Relaxed structures: InAl3N4

In InAl3N4, every Al atom was replaced by B, Sc or Ga. Each began in the structure of InAl3N4, and the atoms and the lattice relaxed within its symmetry.

InAl3N4 (R3m), relaxed in r2SCAN (VASP):
{"group": "R3m", "cell": {"a": 3.19, "c": 31.68}, "sites": [["Al", "3a", 0, 0, 0.2457], ["Al", "3a", 0, 0, 0.5004], ["Al", "3a", 0, 0, 0.7548], ["In", "3a", 0, 0, 0.0009], ["N", "3a", 0, 0, 0.0697], ["N", "3a", 0, 0, 0.3043], ["N", "3a", 0, 0, 0.5599], ["N", "3a", 0, 0, 0.8143]]}

InAl3N4 (R3m), relaxed in SCAN+rVV10 (VASP):
{"group": "R3m", "cell": {"a": 3.183, "c": 31.595}, "sites": [["Al", "3a", 0, 0, 0.2454], ["Al", "3a", 0, 0, 0.4995], ["Al", "3a", 0, 0, 0.7542], ["In", "3a", 0, 0, 0.9991], ["N", "3a", 0, 0, 0.1857], ["N", "3a", 0, 0, 0.44], ["N", "3a", 0, 0, 0.6957], ["N", "3a", 0, 0, 0.9304]]}

InB3N4 (R3m), relaxed in PBEsol (VASP):
{"group": "R3m", "cell": {"a": 2.77, "c": 28.508}, "sites": [["B", "3a", 0, 0, 0.2375], ["B", "3a", 0, 0, 0.4983], ["B", "3a", 0, 0, 0.7592], ["In", "3a", 0, 0, 0.9975], ["N", "3a", 0, 0, 0.1837], ["N", "3a", 0, 0, 0.445], ["N", "3a", 0, 0, 0.7075], ["N", "3a", 0, 0, 0.9214]]}

InB3N4 (R3m), relaxed in SCAN+rVV10 (VASP):
{"group": "R3m", "cell": {"a": 2.781, "c": 28.404}, "sites": [["B", "3a", 0, 0, 0.2412], ["B", "3a", 0, 0, 0.502], ["B", "3a", 0, 0, 0.7624], ["In", "3a", 0, 0, 0.0023], ["N", "3a", 0, 0, 0.078], ["N", "3a", 0, 0, 0.2928], ["N", "3a", 0, 0, 0.5551], ["N", "3a", 0, 0, 0.8161]]}

InSc3N4 (R3m), relaxed in r2SCAN (VASP):
{"group": "R3m", "cell": {"a": 3.482, "c": 33.879}, "sites": [["In", "3a", 0, 0, 0.0005], ["N", "3a", 0, 0, 0.0647], ["N", "3a", 0, 0, 0.3108], ["N", "3a", 0, 0, 0.5621], ["N", "3a", 0, 0, 0.8128], ["Sc", "3a", 0, 0, 0.2489], ["Sc", "3a", 0, 0, 0.4998], ["Sc", "3a", 0, 0, 0.7505]]}

InSc3N4 (R3m), relaxed in PBEsol (VASP):
{"group": "R3m", "cell": {"a": 3.461, "c": 33.639}, "sites": [["In", "3a", 0, 0, 0.9995], ["N", "3a", 0, 0, 0.1871], ["N", "3a", 0, 0, 0.4379], ["N", "3a", 0, 0, 0.6895], ["N", "3a", 0, 0, 0.935], ["Sc", "3a", 0, 0, 0.2494], ["Sc", "3a", 0, 0, 0.5002], ["Sc", "3a", 0, 0, 0.7513]]}

InSc3N4 (R3m), relaxed in SCAN+rVV10 (VASP):
{"group": "R3m", "cell": {"a": 3.473, "c": 33.779}, "sites": [["In", "3a", 0, 0, 0.0008], ["N", "3a", 0, 0, 0.0648], ["N", "3a", 0, 0, 0.311], ["N", "3a", 0, 0, 0.562], ["N", "3a", 0, 0, 0.8126], ["Sc", "3a", 0, 0, 0.2491], ["Sc", "3a", 0, 0, 0.4996], ["Sc", "3a", 0, 0, 0.7503]]}

InGa3N4 (R3m), relaxed in r2SCAN (VASP):
{"group": "R3m", "cell": {"a": 3.269, "c": 32.28}, "sites": [["Ga", "3a", 0, 0, 0.2462], ["Ga", "3a", 0, 0, 0.4997], ["Ga", "3a", 0, 0, 0.7533], ["In", "3a", 0, 0, 0.9996], ["N", "3a", 0, 0, 0.1859], ["N", "3a", 0, 0, 0.4394], ["N", "3a", 0, 0, 0.6938], ["N", "3a", 0, 0, 0.9323]]}

InGa3N4 (R3m), relaxed in SCAN+rVV10 (VASP):
{"group": "R3m", "cell": {"a": 3.26, "c": 32.182}, "sites": [["Ga", "3a", 0, 0, 0.2463], ["Ga", "3a", 0, 0, 0.4997], ["Ga", "3a", 0, 0, 0.7532], ["In", "3a", 0, 0, 0.9996], ["N", "3a", 0, 0, 0.1859], ["N", "3a", 0, 0, 0.4393], ["N", "3a", 0, 0, 0.6937], ["N", "3a", 0, 0, 0.9323]]}

InGa3N4 (R3m), held on the lattice of InAl3N4, relaxed in r2SCAN (VASP):
{"group": "R3m", "cell": {"a": 3.19, "c": 31.68}, "sites": [["Ga", "3a", 0, 0, 0.2465], ["Ga", "3a", 0, 0, 0.5002], ["Ga", "3a", 0, 0, 0.7539], ["In", "3a", 0, 0, 0.0009], ["N", "3a", 0, 0, 0.0679], ["N", "3a", 0, 0, 0.3059], ["N", "3a", 0, 0, 0.5605], ["N", "3a", 0, 0, 0.8141]]}

InGa3N4 (R3m), held on the lattice of InAl3N4, relaxed in PBEsol (VASP):
{"group": "R3m", "cell": {"a": 3.194, "c": 31.676}, "sites": [["Ga", "3a", 0, 0, 0.2465], ["Ga", "3a", 0, 0, 0.5002], ["Ga", "3a", 0, 0, 0.7538], ["In", "3a", 0, 0, 0.0009], ["N", "3a", 0, 0, 0.0679], ["N", "3a", 0, 0, 0.3059], ["N", "3a", 0, 0, 0.5605], ["N", "3a", 0, 0, 0.8141]]}

InGa3N4 (R3m), held on the lattice of InAl3N4, relaxed in SCAN+rVV10 (VASP):
{"group": "R3m", "cell": {"a": 3.182, "c": 31.595}, "sites": [["Ga", "3a", 0, 0, 0.2461], ["Ga", "3a", 0, 0, 0.4997], ["Ga", "3a", 0, 0, 0.7535], ["In", "3a", 0, 0, 0.9991], ["N", "3a", 0, 0, 0.1858], ["N", "3a", 0, 0, 0.4395], ["N", "3a", 0, 0, 0.6941], ["N", "3a", 0, 0, 0.9321]]}
